Relaxed structures: W2MoAl

In W2MoAl, every W atom was replaced by Ti, V or Nb. Each began in the structure of W2MoAl, and the atoms and the lattice relaxed within its symmetry.

W2MoAl (Ama2), relaxed in optPBE-vdW (VASP):
{"group": "Ama2", "cell": {"a": 5.024, "b": 7.056, "c": 7.057}, "sites": [["Al", "4b", 0.25, 0.2519, 0.7506], ["Mo", "4b", 0.25, 0.1256, 0.3763], ["W", "4a", 0, 0, 0.9992], ["W", "4b", 0.25, 0.3756, 0.1265]]}

W2MoAl (Ama2), relaxed in AM05 (VASP):
{"group": "Ama2", "cell": {"a": 4.961, "b": 6.97, "c": 6.97}, "sites": [["Al", "4b", 0.25, 0.2518, 0.7506], ["Mo", "4b", 0.25, 0.1257, 0.3763], ["W", "4a", 0, 0, 0.9992], ["W", "4b", 0.25, 0.3756, 0.1265]]}

W2MoAl (Ama2), relaxed in r2SCAN+SOC (our DFT code):
{"group": "Ama2", "cell": {"a": 4.986, "b": 7.004, "c": 7.004}, "sites": [["Al", "4b", 0.25, 0.2516, 0.7506], ["Mo", "4b", 0.25, 0.1255, 0.3762], ["W", "4a", 0, 0, 0.9992], ["W", "4b", 0.25, 0.3756, 0.1266]]}

W2MoAl (Ama2), relaxed in HSE12+SOC (our DFT code):
{"group": "Ama2", "cell": {"a": 4.97, "b": 6.975, "c": 6.977}, "sites": [["Al", "4b", 0.25, 0.2519, 0.7506], ["Mo", "4b", 0.25, 0.1256, 0.3762], ["W", "4a", 0, 0, 0.9992], ["W", "4b", 0.25, 0.3757, 0.1265]]}

Ti2MoAl (Ama2), relaxed in PBEsol (our DFT code):
{"group": "Ama2", "cell": {"a": 5.028, "b": 7.015, "c": 7.073}, "sites": [["Al", "4b", 0.25, 0.2525, 0.7512], ["Mo", "4b", 0.25, 0.1297, 0.3741], ["Ti", "4a", 0, 0, 0.0073], ["Ti", "4b", 0.25, 0.3681, 0.1198]]}

Ti2MoAl (Ama2), relaxed in r2SCAN+SOC (our DFT code):
{"group": "Ama2", "cell": {"a": 5.113, "b": 7.113, "c": 7.031}, "sites": [["Al", "4b", 0.25, 0.2499, 0.7512], ["Mo", "4b", 0.25, 0.1279, 0.367], ["Ti", "4a", 0, 0, 0.0127], ["Ti", "4b", 0.25, 0.3691, 0.1215]]}

Ti2MoAl (Ama2), relaxed in HSE06 (our DFT code):
{"group": "Ama2", "cell": {"a": 5.173, "b": 7.125, "c": 6.935}, "sites": [["Al", "4b", 0.25, 0.2459, 0.7509], ["Mo", "4b", 0.25, 0.1281, 0.3589], ["Ti", "4a", 0, 0, 0.0221], ["Ti", "4b", 0.25, 0.367, 0.1207]]}

V2MoAl (Ama2), relaxed in optPBE-vdW (VASP):
{"group": "Ama2", "cell": {"a": 4.88, "b": 6.782, "c": 6.974}, "sites": [["Al", "4b", 0.25, 0.2436, 0.7509], ["Mo", "4b", 0.25, 0.1304, 0.3758], ["V", "4a", 0, 0, 0.006], ["V", "4b", 0.25, 0.364, 0.1198]]}

V2MoAl (Ama2), relaxed in AM05 (VASP):
{"group": "Ama2", "cell": {"a": 4.821, "b": 6.701, "c": 6.883}, "sites": [["Al", "4b", 0.25, 0.2436, 0.7508], ["Mo", "4b", 0.25, 0.1298, 0.3753], ["V", "4a", 0, 0, 0.0063], ["V", "4b", 0.25, 0.3644, 0.1201]]}

V2MoAl (Ama2), relaxed in r2SCAN+SOC (our DFT code):
{"group": "Ama2", "cell": {"a": 4.867, "b": 6.72, "c": 6.924}, "sites": [["Al", "4b", 0.25, 0.244, 0.751], ["Mo", "4b", 0.25, 0.1313, 0.375], ["V", "4a", 0, 0, 0.0059], ["V", "4b", 0.25, 0.3632, 0.1206]]}

V2MoAl (Ama2), relaxed in HSE06 (our DFT code):
{"group": "Ama2", "cell": {"a": 4.876, "b": 6.585, "c": 6.958}, "sites": [["Al", "4b", 0.25, 0.2411, 0.7514], ["Mo", "4b", 0.25, 0.1343, 0.3739], ["V", "4a", 0, 0, 0.0094], ["V", "4b", 0.25, 0.3565, 0.1178]]}

V2MoAl (Ama2), relaxed in HSE12+SOC (our DFT code):
{"group": "Ama2", "cell": {"a": 4.867, "b": 6.558, "c": 6.967}, "sites": [["Al", "4b", 0.25, 0.2405, 0.7516], ["Mo", "4b", 0.25, 0.1347, 0.3743], ["V", "4a", 0, 0, 0.01], ["V", "4b", 0.25, 0.3558, 0.1166]]}

Nb2MoAl (Ama2), relaxed in r2SCAN+SOC (our DFT code):
{"group": "Ama2", "cell": {"a": 5.103, "b": 7.196, "c": 7.235}, "sites": [["Al", "4b", 0.25, 0.252, 0.7509], ["Mo", "4b", 0.25, 0.1258, 0.3768], ["Nb", "4a", 0, 0, 0.0025], ["Nb", "4b", 0.25, 0.3727, 0.1224]]}

Nb2MoAl (Ama2), relaxed in HSE06 (our DFT code):
{"group": "Ama2", "cell": {"a": 5.075, "b": 7.165, "c": 7.212}, "sites": [["Al", "4b", 0.25, 0.2522, 0.751], ["Mo", "4b", 0.25, 0.1258, 0.3772], ["Nb", "4a", 0, 0, 0.0026], ["Nb", "4b", 0.25, 0.3725, 0.1216]]}

Nb2MoAl (Ama2), held on the lattice of W2MoAl, relaxed in r2SCAN (our DFT code):
{"group": "Ama2", "cell": {"a": 4.984, "b": 7.004, "c": 7.004}, "sites": [["Al", "4b", 0.25, 0.2516, 0.7507], ["Mo", "4b", 0.25, 0.1245, 0.3758], ["Nb", "4a", 0, 0, 0.0024], ["Nb", "4b", 0.25, 0.3738, 0.1236]]}

Nb2MoAl (Ama2), held on the lattice of W2MoAl, relaxed in PBEsol (our DFT code):
{"group": "Ama2", "cell": {"a": 4.964, "b": 6.975, "c": 6.976}, "sites": [["Al", "4b", 0.25, 0.2516, 0.7507], ["Mo", "4b", 0.25, 0.1243, 0.3754], ["Nb", "4a", 0, 0, 0.0024], ["Nb", "4b", 0.25, 0.3739, 0.124]]}

Nb2MoAl (Ama2), held on the lattice of W2MoAl, relaxed in r2SCAN+SOC (our DFT code):
{"group": "Ama2", "cell": {"a": 4.986, "b": 7.004, "c": 7.004}, "sites": [["Al", "4b", 0.25, 0.2515, 0.7507], ["Mo", "4b", 0.25, 0.1244, 0.3757], ["Nb", "4a", 0, 0, 0.0024], ["Nb", "4b", 0.25, 0.3737, 0.1237]]}

Nb2MoAl (Ama2), held on the lattice of W2MoAl, relaxed in HSE06 (our DFT code):
{"group": "Ama2", "cell": {"a": 4.971, "b": 6.981, "c": 6.98}, "sites": [["Al", "4b", 0.25, 0.2514, 0.7508], ["Mo", "4b", 0.25, 0.1244, 0.3759], ["Nb", "4a", 0, 0, 0.0027], ["Nb", "4b", 0.25, 0.3735, 0.1231]]}
